Tetragonal Fe3CuCo4Mn4Ni4 from first principles

This crystal was derived from FeCoPtNi (P4mm; itself made from CoFe by substitution) by replacing Pt by Mn, then replacing 25% of the Fe by Cu in an ordered pattern.

VASP relaxed the cell in PBE, with PBE PAW potentials (Mn_pv, Fe, Co, Ni, Cu), a 500 eV cutoff, Gaussian smearing of 0.1 eV. A copy was also relaxed with the machine-learned potential PET-OMat-S.

Computing times, on virtual CPUs of a shared Intel Xeon (Granite Rapids) server
Method | k-points | One run
PBE (VASP) | 6×6×6 | 3.9 min on 16 CPUs
PET-OMat-S | n/a | under 1 s on 1 CPU
One run is the wall time to compute the 16-atom cell from scratch, at fixed geometry with those k-points, plus any analysis of its bands, orbitals and charges, which differs between methods.

The density of states is a broadened average over interpolated bands, and can be 20% or more from the value at the Fermi level itself. The formation energy's elemental references include antiferromagnetic fcc Mn. The spins were started parallel, and another order may lie lower.

data_Fe3CuCo4Mn4Ni4
_symmetry_space_group_name_H-M 'I4mm'
_symmetry_Int_Tables_number 107
_cell_length_a 5.778
_cell_length_b 5.778
_cell_length_c 11.35
_cell_angle_alpha 90
_cell_angle_beta 90
_cell_angle_gamma 90
loop_
_atom_site_label
_atom_site_fract_x
_atom_site_fract_y
_atom_site_fract_z
Cu1 0 0 0.9992
Fe1 0 0.5 0.004
Fe2 0 0 0.5033
Co1 0.2553 0.2553 0.1213
Ni1 0.2437 0.2437 0.3767
Mn1 0 0 0.2441
Mn2 0 0.5 0.2495
Mn3 0 0 0.7542

Formation energy (eV/atom): PBE gives −0.013, PET-OMat-S gives −0.021
Spin moment per atom (μB): PBE gives 1.95
Volume per atom (Å³): PBE gives 11.84, PET-OMat-S gives 11.79
Bulk modulus (GPa): PET-OMat-S gives 159
Density of states within 0.4 eV of E_F (states/eV per atom): PBE gives 0.76

It has no band gap in PBE.

At 0 K, PET-OMat-S finds no imaginary vibration at the zone centre. Its PBE energy of mixing from FeCoMnNi and CuCoMnNi in the P4mm structure is −14 meV/atom.